CsGaH2 (Cmcm)

This crystal was derived from KGaH2 (Cmcm) by replacing K by Cs.

Method
Structure relaxed by r2SCAN in the program VASP. Also run on that structure: the hybrid HSE06 (VASP).

Computing times, on virtual CPUs of a shared Intel Xeon server
Method | k-points | One run
r2SCAN (VASP) | 5×5×6 | 3.6 min on 1 CPU
LAK (VASP) | 5×5×6 | 7.7 min on 1 CPU
TM (VASP) | 5×5×6 | 2.5 min on 2 CPUs
RS-DDH (VASP) | 3×3×3 | 1.9 min on 4 CPUs
HSE06 (VASP) | 3×3×3 | 2.2 min on 4 CPUs
One run is the wall time to compute the 8-atom cell from scratch, at fixed geometry with those k-points, plus any analysis of its bands, orbitals and charges, which differs between methods. One run of RS-DDH (VASP) leaves out the run for its permittivity.

A mobility here is the drift mobility that phonons alone allow, with no impurities, defects or alloy disorder; a Hall mobility can be 0.6 to 2 times that. It is from the Boltzmann equation at the r2SCAN geometry, with bands fitted to a separate HSE06 run and spin–orbit coupling added. The phonons and couplings are PBEsol's, as the program for them takes no meta-GGA. The phonons are adjusted to match the speeds of sound and zone-centre vibrations of r2SCAN (VASP), and PBEsol's permittivity is lowered by a rule tuned to measured ones. In tests with r2SCAN the mobility was 0.7 to 1.2 times the highest measured one for the purest crystals (Si, Ge, GaAs and InP). Across 33 crystals this ratio was typically 1.3, as it was with PBEsol, and between 0.8 and 5 in four cases out of five. A change of under about 10% can be numerical. For electrons, two kinds of valley lie so close in energy that HSE06's usual error could change the mobility greatly.

Properties
Band gap (eV): r2SCAN gives 1.17, HSE06 gives 1.60
Formation energy (eV/atom): r2SCAN gives −0.306
Volume per atom (Å³): r2SCAN gives 22.54
Electron mobility at 300 K (mean over directions), in cm²/(V s): r2SCAN gives 112

In r2SCAN the gap is indirect; the valence edge is mainly Ga p; the conduction edge is mainly Ga s.

Stability
At 0 K, r2SCAN finds no imaginary vibration at the zone centre.

Structure
The crystal is orthorhombic (Cmcm). Its primitive cell in fractional coordinates:
a, b, c = 7.011, 7.011, 4.692 Å; α, β, γ = 90°, 90°, 128.58°
H 0.8332 0.5751 0.25
H 0.1668 0.4249 0.75
H 0.5751 0.8332 0.75
H 0.4249 0.1668 0.25
Cs 0.8552 0.1448 0.25
Cs 0.1448 0.8552 0.75
Ga 0.5435 0.4565 0.25
Ga 0.4565 0.5435 0.75